Crystal record: Ti3SiCN3 (P4mm)

This crystal was derived from Ti3HfCN3 (P4mm; itself made from TiN by substitution) by replacing Hf by Si.

We optimised the atoms and lattice with plane-wave r2SCAN in our DFT code, keeping the symmetry. For comparison we relaxed it with PBEsol (our DFT code) and the machine-learned potential SevenNet-l3i5.

Computing times, on virtual CPUs of a shared Intel Xeon (Granite Rapids) server
Method | k-points | One run
r2SCAN (our DFT code) | 12×12×4 | 87 s on 1 CPU
r2SCAN (VASP) | 12×12×4 | not given
PBEsol (our DFT code) | 12×12×4 | 52 s on 1 CPU
r2SCAN+SOC (our DFT code) | 12×12×4 | 6.9 min on 1 CPU
SevenNet-l3i5 | n/a | under 1 s on 1 CPU
One run is the wall time to compute the 8-atom cell from scratch, at fixed geometry with those k-points, plus any analysis of its bands, orbitals and charges, which differs between methods.

A machine-learned potential finds that this structure, once disturbed, distorts and gains at least 44 meV per atom. The density of states is a broadened average over interpolated bands, and can be 20% or more from the value at the Fermi level itself. The formation energy's elemental references include diamond-cubic C.

The crystal is tetragonal (P4mm). Its primitive cell in POSCAR format:
Ti3SiCN3
1.0
2.9817 0 0
0 2.9817 0
0 0 8.3489
C N Ti Si
1 3 3 1
Direct
0 0 0.7705
0.5 0.5 0.5018
0 0 0.2208
0.5 0.5 0.0052
0.5 0.5 0.7431
0 0 0.501
0.5 0.5 0.2593
0 0 0.9983

At 0 K, PBEsol finds it unstable, with imaginary vibration at the zone centre (down to 280i cm⁻¹).

Formation energy (eV/atom): r2SCAN gives −1.229, PBEsol gives −1.242, SevenNet-l3i5 gives −1.147
Volume per atom (Å³): r2SCAN gives 9.28, PBEsol gives 9.13, SevenNet-l3i5 gives 9.36
Density of states at E_F (states/eV per atom): r2SCAN gives 0.29, PBEsol gives 0.30
Highest phonon at Γ (cm⁻¹): PBEsol gives 671, SevenNet-l3i5 gives 764

It has no band gap in r2SCAN, and the states at the Fermi level are mainly Ti d.